Relaxed structures: Au3Sn2Bi2

The amount of As in Au3Sn2Bi2 was varied, by putting it in place of one Bi atom in cells of 28 and 14 atoms. In each cell the atoms and the lattice relaxed.

Au3Sn2Bi2 (C2/m), relaxed in PBEsol:
{"group": "C2/m", "cell": {"a": 12.841, "b": 4.332, "c": 7.474, "beta": 121.65}, "sites": [["Au", "2a", 0, 0, 0], ["Au", "4i", 0.2404, 0.5, 0.7409], ["Bi", "4i", 0.1174, 0, 0.4704], ["Sn", "4i", 0.133, 0.5, 0.9751]]}

Au3Sn2Bi2 (C2/m), relaxed in HSE06:
{"group": "C2/m", "cell": {"a": 12.802, "b": 4.383, "c": 7.531, "beta": 120.62}, "sites": [["Au", "2a", 0, 0, 0], ["Au", "4i", 0.24, 0.5, 0.7415], ["Bi", "4i", 0.122, 0, 0.4782], ["Sn", "4i", 0.1365, 0.5, 0.9853]]}

Au3Sn2Bi2 (C2/m), relaxed in HISS:
{"group": "C2/m", "cell": {"a": 12.732, "b": 4.374, "c": 7.511, "beta": 120.29}, "sites": [["Au", "2a", 0, 0, 0], ["Au", "4i", 0.2403, 0.5, 0.7427], ["Bi", "4i", 0.1236, 0, 0.4813], ["Sn", "4i", 0.1373, 0.5, 0.988]]}

As substituting for Bi in Au3Sn2Bi2 (C2/m), 12.5% As, relaxed in r2SCAN:
28
Lattice="0 -8.6476 0 3.9873 -4.3238 -6.3884 8.9366 -4.3238 6.3296" pbc="T T T"
Au 3.882 -4.324 -5.924
Bi 3.64 -8.648 -3.489
As 3.499 -4.324 -3.249
Bi 6.863 -10.806 -3.049
Bi 6.863 -6.49 -3.049
Au 4.055 -10.915 -1.818
Au 4.055 -6.381 -1.818
Au 10.5 -12.971 -1.687
Au 10.644 -8.648 -1.613
Sn 8.278 -8.648 -0.19
Sn 1.799 -6.551 -0.169
Sn 1.799 -2.096 -0.169
Sn 8.249 -12.971 -0.097
Au 6.436 -10.804 -0.057
Sn 4.629 -8.648 -0.131
Au 6.436 -6.491 -0.057
Sn 11.098 -15.092 0.122
Sn 11.098 -10.85 0.122
Sn 4.624 -4.324 0.107
Au 2.501 -8.648 1.604
Au 2.323 -4.324 1.586
Au 8.807 -10.81 1.655
Au 8.807 -6.485 1.655
Bi 6.106 -10.829 2.988
Bi 6.106 -6.466 2.988
Bi 9.597 -8.648 3.289
Bi 9.274 -12.971 3.45
Au 8.966 -8.648 6.18

As substituting for Bi in Au3Sn2Bi2 (C2/m), 12.5% As, relaxed in PBEsol:
28
Lattice="0 -8.5956 0 3.9733 -4.2978 -6.3039 8.863 -4.2978 6.2195" pbc="T T T"
Au 3.862 -4.298 -5.928
Bi 3.598 -8.596 -3.456
As 3.59 -4.298 -3.254
Bi 6.82 -10.726 -2.987
Bi 6.82 -6.465 -2.987
Au 4.055 -10.845 -1.795
Au 4.055 -6.346 -1.795
Au 10.498 -12.893 -1.722
Au 10.562 -8.596 -1.606
Sn 8.208 -12.893 -0.187
Sn 8.207 -8.596 -0.222
Sn 1.786 -6.515 -0.213
Sn 1.786 -2.08 -0.213
Au 6.384 -10.738 -0.056
Sn 4.563 -8.596 -0.055
Au 6.384 -6.453 -0.056
Sn 11.022 -14.987 0.136
Sn 11.022 -10.8 0.136
Sn 4.595 -4.298 0.137
Au 8.723 -10.753 1.617
Au 2.388 -8.596 1.627
Au 8.723 -6.438 1.617
Au 2.283 -4.298 1.561
Bi 6.052 -10.774 2.909
Bi 6.052 -6.417 2.909
Bi 9.557 -8.596 3.217
Bi 9.208 -12.893 3.417
Au 8.905 -8.596 6.069

As substituting for Bi in Au3Sn2Bi2 (C2/m), 12.5% As, relaxed in HSE06:
28
Lattice="0 -8.6773 0 3.997 -4.3387 -6.3641 8.8942 -4.3387 6.2654" pbc="T T T"
Au 3.882 -4.339 -5.922
Bi 3.643 -8.677 -3.49
As 3.524 -4.339 -3.245
Bi 6.863 -10.831 -3.045
Bi 6.863 -6.524 -3.045
Au 4.056 -10.949 -1.83
Au 4.056 -6.406 -1.83
Au 10.49 -13.016 -1.736
Au 10.619 -8.677 -1.632
Sn 8.253 -8.677 -0.221
Sn 1.799 -6.585 -0.178
Sn 1.799 -2.093 -0.178
Sn 8.235 -13.016 -0.127
Au 6.415 -10.84 -0.071
Sn 4.595 -8.677 -0.139
Au 6.415 -6.515 -0.071
Sn 11.064 -15.13 0.091
Sn 11.064 -10.902 0.091
Sn 4.61 -4.339 0.097
Au 8.772 -10.846 1.628
Au 2.468 -8.677 1.625
Au 8.772 -6.508 1.628
Au 2.31 -4.339 1.57
Bi 6.078 -10.877 2.952
Bi 6.078 -6.478 2.952
Bi 9.59 -8.677 3.23
Bi 9.232 -13.016 3.413
Au 8.935 -8.677 6.102

As substituting for Bi in Au3Sn2Bi2 (C2/m), 12.5% As, relaxed in HISS:
28
Lattice="0 -8.6712 0 3.9807 -4.3356 -6.3482 8.8504 -4.3356 6.2451" pbc="T T T"
Au 3.863 -4.336 -5.891
Bi 3.634 -8.671 -3.477
As 3.49 -4.336 -3.219
Bi 6.84 -10.825 -3.055
Bi 6.84 -6.517 -3.055
Au 4.03 -10.94 -1.827
Au 4.03 -6.403 -1.827
Au 10.42 -13.007 -1.719
Au 10.568 -8.671 -1.635
Sn 4.575 -8.671 -0.17
Sn 8.218 -8.671 -0.208
Sn 1.791 -6.58 -0.154
Sn 1.791 -2.091 -0.154
Sn 8.191 -13.007 -0.093
Au 6.386 -10.83 -0.08
Au 6.386 -6.513 -0.08
Sn 11.012 -15.123 0.068
Sn 11.012 -10.891 0.068
Sn 4.59 -4.336 0.072
Au 8.735 -10.831 1.619
Au 2.475 -8.671 1.611
Au 8.735 -6.512 1.619
Au 2.309 -4.336 1.564
Bi 6.051 -10.862 2.954
Bi 6.051 -6.48 2.954
Bi 9.544 -8.671 3.214
Bi 9.181 -13.007 3.376
Au 8.89 -8.671 6.081

As substituting for Bi in Au3Sn2Bi2 (C2/m), 25% As, relaxed in r2SCAN:
14
Lattice="-6.3982 -2.1611 0.0156 -2.4663 2.1689 -6.2652 0.015 -8.689 -0.0104" pbc="T T T"
Sn -4.282 -4.325 -6.176
Au -2.577 -6.522 -6.038
Au -6.51 -8.652 -4.557
Au -6.53 -4.35 -4.596
Bi -2.824 -2.192 -3.372
As -2.706 -6.519 -3.228
Bi -5.61 -6.499 -2.985
Bi -6.043 -2.163 -2.852
Au -2.428 -4.446 -1.752
Au -2.397 -8.612 -1.736
Sn -4.623 -8.702 -0.091
Au -6.405 -6.495 -0.117
Sn -4.642 -4.296 -0.053
Sn -1.879 -2.195 -0.019

As substituting for Bi in Au3Sn2Bi2 (C2/m), 25% As, relaxed in PBEsol:
14
Lattice="-6.3731 -2.1627 0.0394 -2.4309 2.1646 -6.1589 -0.0063 -8.6323 0.0117" pbc="T T T"
Sn -4.322 -0.029 -6.105
Sn -4.255 -4.275 -5.986
Au -2.579 -6.488 -5.916
Au -6.532 -4.31 -4.485
Au -6.53 -8.606 -4.423
Bi -2.831 -2.175 -3.315
As -2.647 -6.5 -3.195
Bi -5.61 -6.445 -2.888
Bi -6.02 -2.154 -2.732
Au -2.393 -8.556 -1.663
Au -2.335 -4.431 -1.748
Sn -4.641 -8.666 -0.096
Au -6.386 -6.451 -0.064
Sn -4.6 -4.277 -0.12

As substituting for Bi in Au3Sn2Bi2 (C2/m), 25% As, relaxed in HSE06:
14
Lattice="-6.372 -2.1835 0.0342 -2.4374 2.19 -6.2182 0.0055 -8.7509 0.0011" pbc="T T T"
Sn -4.25 -4.339 -6.128
Au -2.573 -6.569 -5.985
Au -6.5 -8.715 -4.473
Au -6.498 -4.382 -4.537
Bi -2.815 -2.205 -3.333
As -2.673 -6.573 -3.178
Bi -5.566 -6.537 -2.953
Bi -6.01 -2.184 -2.818
Au -2.4 -4.474 -1.752
Au -2.397 -8.679 -1.71
Sn -4.617 -8.78 -0.054
Au -6.376 -6.543 -0.093
Sn -4.62 -4.331 -0.033
Sn -1.885 -2.217 -0.013

As substituting for Bi in Au3Sn2Bi2 (C2/m), 25% As, relaxed in HISS:
14
Lattice="-6.2501 -2.1725 -0.0129 -2.4304 2.1603 -6.3086 0.0284 -8.7761 -0.058" pbc="T T T"
Sn -4.181 -4.411 -6.347
Sn -6.981 -2.166 -6.313
Au -2.525 -6.626 -6.208
Au -6.367 -4.459 -4.706
Au -6.429 -8.741 -4.618
Bi -2.738 -2.201 -3.384
As -2.575 -6.54 -3.174
Bi -5.447 -6.588 -3.094
Bi -5.927 -2.248 -3.021
Au -2.346 -8.718 -1.813
Au -2.387 -4.437 -1.751
Au -6.245 -6.551 -0.166
Sn -4.514 -8.788 -0.109
Sn -1.86 -2.21 -0.04
